Crystal record: V2NbCN2 (Pm)

V2NbCN2 was built from Ta2NbCN2 (Pm; itself made from TaN by substitution) by replacing Ta by V.

Method
Quantum ESPRESSO relaxed the cell in PBEsol, with GBRV 1.5 ultrasoft PBEsol pseudopotentials, cutoffs of 50 Ry for the orbitals and 400 Ry for the density, and Gaussian smearing of 0.1 eV. A copy was also relaxed with the machine-learned potential MACE-MPA-0.

Computing times, on virtual CPUs of a shared server
Method | k-points | One run
PBEsol (Quantum ESPRESSO) | 9×13×9 | 2.9 min on 8 CPUs
LAK (VASP) | 9×13×9 | not given
MACE-MPA-0 | n/a | under 1 s on 1 CPU
One run is the wall time to compute the 6-atom cell from scratch, at fixed geometry with those k-points, plus any analysis of its bands, orbitals and charges, which differs between methods.

The density of states is a broadened average over interpolated bands, and can be 20% or more from the value at the Fermi level itself. The formation energy's elemental references include diamond-cubic C.

Structure
The crystal is monoclinic (Pm). Its primitive cell in extended XYZ format, in Å:
6
Lattice="5.029 0 -0.0429 0 2.7848 0 -2.5517 0 4.3407" pbc="T T T"
C 1.598 0 2.64
N 1.898 0 0.032
N 4.008 0 1.558
Nb -0.037 1.392 2.877
V 0.02 0 0.033
V 2.497 1.392 1.412

Stability
At 0 K, MACE-MPA-0 finds it unstable, with imaginary vibration in a supercell of 48 atoms (down to 93i cm⁻¹).

Properties
Property | Method and value
Formation energy (eV/atom) | PBEsol gives −0.865, MACE-MPA-0 gives −0.586
Volume per atom (Å³) | PBEsol gives 10.08, MACE-MPA-0 gives 10.48
Bulk modulus (GPa) | MACE-MPA-0 gives 270
Density of states at E_F (states/eV per atom) | PBEsol gives 0.24

It has no band gap in PBEsol, and the states at the Fermi level are mainly V d.